Relaxed structures: Al4PAs2Sb

A uniaxial stress strained Al4PAs2Sb along [100]. Positive strain is tensile. Indices refer to the conventional cell of the ordered crystal (I-42m). On the tetragonal axes of the simpler crystal in which P and Sb aren't told apart, [100] is of the type <110>. The atoms and the rest of the lattice relaxed, so that the only stress is the imposed one.

Al4PAs2Sb (I-42m), relaxed in r2SCAN (VASP):
{"group": "I-42m", "cell": {"a": 5.755, "c": 11.46}, "sites": [["Al", "8i", 0.2313, 0.2313, 0.8724], ["As", "4d", 0, 0.5, 0.25], ["P", "2a", 0, 0, 0], ["Sb", "2b", 0, 0, 0.5]]}

Al4PAs2Sb (I-42m), +1% uniaxial strain along [100], relaxed in r2SCAN (VASP):
{"group": "I222", "cell": {"a": 5.737, "b": 5.812, "c": 11.423}, "sites": [["Al", "8k", 0.2313, 0.2314, 0.1276], ["As", "4j", 0, 0.5, 0.2499], ["P", "2a", 0, 0, 0], ["Sb", "2c", 0, 0, 0.5]]}

Al4PAs2Sb (I-42m), +1% uniaxial strain along [100], relaxed in PBEsol (VASP):
{"group": "I222", "cell": {"a": 5.734, "b": 5.81, "c": 11.412}, "sites": [["Al", "8k", 0.231, 0.2311, 0.1275], ["As", "4j", 0, 0.5, 0.2499], ["P", "2a", 0, 0, 0], ["Sb", "2c", 0, 0, 0.5]]}

Al4PAs2Sb (I-42m), +1% uniaxial strain along [100], relaxed in HSE06 (VASP):
{"group": "I222", "cell": {"a": 5.732, "b": 5.807, "c": 11.416}, "sites": [["Al", "8k", 0.2315, 0.2316, 0.1275], ["As", "4j", 0, 0.5, 0.2499], ["P", "2a", 0, 0, 0], ["Sb", "2c", 0, 0, 0.5]]}

Al4PAs2Sb (I-42m), +2% uniaxial strain along [100], relaxed in r2SCAN (VASP):
{"group": "I222", "cell": {"a": 5.72, "b": 5.87, "c": 11.387}, "sites": [["Al", "8k", 0.2314, 0.2314, 0.1276], ["As", "4j", 0, 0.5, 0.2499], ["P", "2a", 0, 0, 0], ["Sb", "2c", 0, 0, 0.5]]}

Al4PAs2Sb (I-42m), +2% uniaxial strain along [100], relaxed in PBEsol (VASP):
{"group": "I222", "cell": {"a": 5.716, "b": 5.868, "c": 11.374}, "sites": [["Al", "8k", 0.2311, 0.2311, 0.1275], ["As", "4j", 0, 0.5, 0.2498], ["P", "2a", 0, 0, 0], ["Sb", "2c", 0, 0, 0.5]]}

Al4PAs2Sb (I-42m), +2% uniaxial strain along [100], relaxed in HSE06 (VASP):
{"group": "I222", "cell": {"a": 5.714, "b": 5.864, "c": 11.377}, "sites": [["Al", "8k", 0.2316, 0.2316, 0.1275], ["As", "4j", 0, 0.5, 0.2499], ["P", "2a", 0, 0, 0], ["Sb", "2c", 0, 0, 0.5]]}

Al4PAs2Sb (I-42m), +3% uniaxial strain along [100], relaxed in r2SCAN (VASP):
{"group": "I222", "cell": {"a": 5.703, "b": 5.927, "c": 11.352}, "sites": [["Al", "8k", 0.2314, 0.2314, 0.1276], ["As", "4j", 0, 0.5, 0.2498], ["P", "2a", 0, 0, 0], ["Sb", "2c", 0, 0, 0.5]]}

Al4PAs2Sb (I-42m), +3% uniaxial strain along [100], relaxed in PBEsol (VASP):
{"group": "I222", "cell": {"a": 5.699, "b": 5.925, "c": 11.337}, "sites": [["Al", "8k", 0.2311, 0.2312, 0.1275], ["As", "4j", 0, 0.5, 0.2497], ["P", "2a", 0, 0, 0], ["Sb", "2c", 0, 0, 0.5]]}

Al4PAs2Sb (I-42m), +3% uniaxial strain along [100], relaxed in HSE06 (VASP):
{"group": "I222", "cell": {"a": 5.697, "b": 5.922, "c": 11.342}, "sites": [["Al", "8k", 0.2316, 0.2317, 0.1275], ["As", "4j", 0, 0.5, 0.2498], ["P", "2a", 0, 0, 0], ["Sb", "2c", 0, 0, 0.5]]}

Al4PAs2Sb (I-42m), +3% uniaxial strain along [100], other dimensions held, relaxed in r2SCAN (VASP):
{"group": "I222", "cell": {"a": 5.755, "b": 5.927, "c": 11.46}, "sites": [["Al", "8k", 0.2315, 0.2315, 0.1275], ["As", "4j", 0, 0.5, 0.2498], ["P", "2a", 0, 0, 0], ["Sb", "2c", 0, 0, 0.5]]}

Al4PAs2Sb (I-42m), +3% uniaxial strain along [100], other dimensions held, relaxed in PBEsol (VASP):
{"group": "I222", "cell": {"a": 5.753, "b": 5.925, "c": 11.451}, "sites": [["Al", "8k", 0.2313, 0.2312, 0.1274], ["As", "4j", 0, 0.5, 0.2498], ["P", "2a", 0, 0, 0], ["Sb", "2c", 0, 0, 0.5]]}

Al4PAs2Sb (I-42m), +3% uniaxial strain along [100], other dimensions held, relaxed in HSE06 (VASP):
{"group": "I222", "cell": {"a": 5.749, "b": 5.922, "c": 11.451}, "sites": [["Al", "8k", 0.2318, 0.2318, 0.1274], ["As", "4j", 0, 0.5, 0.2498], ["P", "2a", 0, 0, 0], ["Sb", "2c", 0, 0, 0.5]]}
